Relaxed structures: Mg3Zn2In

The outermost plane of Mg on both faces of a (110) film of Mg3Zn2In was replaced by Li, Ca or Ag. The film has 24 atoms in its cell. They relaxed, at the in-plane lattice that an earlier step gave it.

A (110) film of Mg3Zn2In, about 9 Å thick (on the ordered crystal's own axes), relaxed in PBEsol:
24
Lattice="10.8512 0 0 0 4.5889 0 0 0 19.8835" pbc="T T F"
Mg 0 2.294 6.007
In 5.426 0 6.428
Mg 3.333 2.294 6.362
Mg 7.518 2.294 6.362
Zn 1.466 0 6.636
Zn 9.385 0 6.636
Zn 1.479 2.294 8.45
Zn 9.373 2.294 8.45
Mg 3.232 0 8.843
Mg 7.619 0 8.843
In 5.426 2.294 8.763
Mg 0 0 8.992
Mg 0 2.294 10.891
Mg 3.232 2.294 11.04
Mg 7.619 2.294 11.04
In 5.426 0 11.12
Zn 1.479 0 11.434
Zn 9.373 0 11.434
Zn 1.466 2.294 13.247
Zn 9.385 2.294 13.247
Mg 3.333 0 13.521
Mg 7.518 0 13.521
In 5.426 2.294 13.455
Mg 0 0 13.876

A (110) film of Mg3Zn2In, about 9 Å thick (on the ordered crystal's own axes), relaxed in r2SCAN:
24
Lattice="10.8512 0 0 0 4.5889 0 0 0 19.8835" pbc="T T F"
Mg 0 2.294 6
In 5.426 0 6.39
Mg 3.335 2.294 6.37
Mg 7.517 2.294 6.37
Zn 1.458 0 6.63
Zn 9.393 0 6.63
Zn 1.466 2.294 8.441
Zn 9.386 2.294 8.441
In 5.426 2.294 8.747
Mg 3.23 0 8.838
Mg 7.622 0 8.838
Mg 0 0 8.994
Mg 0 2.294 10.889
Mg 3.23 2.294 11.046
Mg 7.622 2.294 11.046
In 5.426 0 11.136
Zn 1.466 0 11.443
Zn 9.386 0 11.443
Zn 1.458 2.294 13.254
Zn 9.393 2.294 13.254
Mg 3.335 0 13.513
Mg 7.517 0 13.513
In 5.426 2.294 13.493
Mg 0 0 13.884

A (110) film of Mg3Zn2In, about 9 Å thick (on the ordered crystal's own axes), with Li for the outermost Mg, relaxed in PBEsol:
24
Lattice="10.8512 0 0 0 4.5889 0 0 0 20.8698" pbc="T T F"
Li 0 2.294 6.259
Mg 3.327 2.294 6.89
Mg 7.524 2.294 6.89
Zn 1.353 0 7.142
In 5.426 0 7.054
Zn 9.498 0 7.142
Zn 1.34 2.294 8.735
Zn 9.511 2.294 8.735
Mg 3.137 0 9.333
Mg 7.714 0 9.333
In 5.426 2.294 9.318
Mg 0 0 9.569
Mg 0 2.294 11.301
Mg 3.137 2.294 11.537
Mg 7.714 2.294 11.537
In 5.426 0 11.552
Zn 1.34 0 12.135
Zn 9.511 0 12.135
Zn 1.353 2.294 13.728
Zn 9.498 2.294 13.728
In 5.426 2.294 13.816
Mg 3.327 0 13.98
Mg 7.524 0 13.98
Li 0 0 14.611

A (110) film of Mg3Zn2In, about 9 Å thick (on the ordered crystal's own axes), with Li for the outermost Mg, relaxed in r2SCAN:
24
Lattice="10.8512 0 0 0 4.5889 0 0 0 20.8698" pbc="T T F"
Li 0 2.294 6.215
Mg 3.336 2.294 6.893
Mg 7.516 2.294 6.893
In 5.426 0 6.996
Zn 1.352 0 7.137
Zn 9.499 0 7.137
Zn 1.338 2.294 8.725
Zn 9.514 2.294 8.725
Mg 3.144 0 9.324
Mg 7.707 0 9.324
In 5.426 2.294 9.298
Mg 0 0 9.57
Mg 0 2.294 11.299
Mg 3.144 2.294 11.546
Mg 7.707 2.294 11.546
In 5.426 0 11.571
Zn 1.338 0 12.144
Zn 9.514 0 12.144
Zn 1.352 2.294 13.732
Zn 9.499 2.294 13.732
In 5.426 2.294 13.874
Mg 3.336 0 13.977
Mg 7.516 0 13.977
Li 0 0 14.655

A (110) film of Mg3Zn2In, about 9 Å thick (on the ordered crystal's own axes), with Ca for the outermost Mg, relaxed in PBEsol:
24
Lattice="10.8512 0 0 0 4.5889 0 0 0 20.8698" pbc="T T F"
Ca 0 2.294 6.092
Mg 3.427 2.294 6.939
Mg 7.425 2.294 6.939
Zn 1.621 0 7.149
In 5.426 0 7.077
Zn 9.23 0 7.149
Zn 1.424 2.294 8.826
Zn 9.427 2.294 8.826
In 5.426 2.294 9.319
Mg 3.2 0 9.399
Mg 7.651 0 9.399
Mg 0 0 9.452
Mg 0 2.294 11.418
Mg 3.2 2.294 11.471
Mg 7.651 2.294 11.471
In 5.426 0 11.55
Zn 1.424 0 12.044
Zn 9.427 0 12.044
Zn 1.621 2.294 13.721
Zn 9.23 2.294 13.721
In 5.426 2.294 13.793
Mg 3.427 0 13.931
Mg 7.425 0 13.931
Ca 0 0 14.778

A (110) film of Mg3Zn2In, about 9 Å thick (on the ordered crystal's own axes), with Ca for the outermost Mg, relaxed in r2SCAN:
24
Lattice="10.8512 0 0 0 4.5889 0 0 0 20.8698" pbc="T T F"
Ca 0 2.294 6.037
Mg 3.44 2.294 6.954
Mg 7.411 2.294 6.954
Zn 1.637 0 7.133
In 5.426 0 7.064
Zn 9.214 0 7.133
Zn 1.414 2.294 8.805
Zn 9.437 2.294 8.805
In 5.426 2.294 9.321
Mg 0 0 9.447
Mg 3.194 0 9.393
Mg 7.657 0 9.393
Mg 0 2.294 11.423
In 5.426 0 11.549
Mg 3.194 2.294 11.476
Mg 7.657 2.294 11.476
Zn 1.414 0 12.065
Zn 9.437 0 12.065
Zn 1.637 2.294 13.737
Zn 9.214 2.294 13.737
In 5.426 2.294 13.806
Mg 3.44 0 13.916
Mg 7.411 0 13.916
Ca 0 0 14.833

A (110) film of Mg3Zn2In, about 9 Å thick (on the ordered crystal's own axes), with Ag for the outermost Mg, relaxed in PBEsol:
24
Lattice="10.8512 0 0 0 4.5889 0 0 0 20.8698" pbc="T T F"
In 5.426 0 6.696
Zn 1.366 0 6.838
Zn 9.485 0 6.838
Mg 3.028 2.294 6.91
Mg 7.823 2.294 6.91
Ag 0 2.294 7.361
In 5.426 2.294 9.093
Mg 0 0 9.243
Mg 3.419 0 9.179
Mg 7.432 0 9.179
Zn 1.721 2.294 9.507
Zn 9.13 2.294 9.507
Zn 1.721 0 11.363
Zn 9.13 0 11.363
Mg 0 2.294 11.627
Mg 3.419 2.294 11.691
Mg 7.432 2.294 11.691
In 5.426 0 11.777
Ag 0 0 13.509
Mg 3.028 0 13.96
Mg 7.823 0 13.96
Zn 1.366 2.294 14.032
Zn 9.485 2.294 14.032
In 5.426 2.294 14.174

A (110) film of Mg3Zn2In, about 9 Å thick (on the ordered crystal's own axes), with Ag for the outermost Mg, relaxed in r2SCAN:
24
Lattice="10.8512 0 0 0 4.5889 0 0 0 20.8698" pbc="T T F"
In 5.426 0 6.634
Zn 1.369 0 6.844
Zn 9.482 0 6.844
Mg 3.03 2.294 6.906
Mg 7.821 2.294 6.906
Ag 0 2.294 7.349
In 5.426 2.294 9.018
Mg 0 0 9.25
Mg 3.446 0 9.178
Mg 7.406 0 9.178
Zn 1.732 2.294 9.505
Zn 9.12 2.294 9.505
Zn 1.732 0 11.364
Zn 9.12 0 11.364
Mg 0 2.294 11.62
Mg 3.446 2.294 11.692
Mg 7.406 2.294 11.692
In 5.426 0 11.852
Ag 0 0 13.521
Mg 3.03 0 13.964
Mg 7.821 0 13.964
Zn 1.369 2.294 14.026
Zn 9.482 2.294 14.026
In 5.426 2.294 14.236
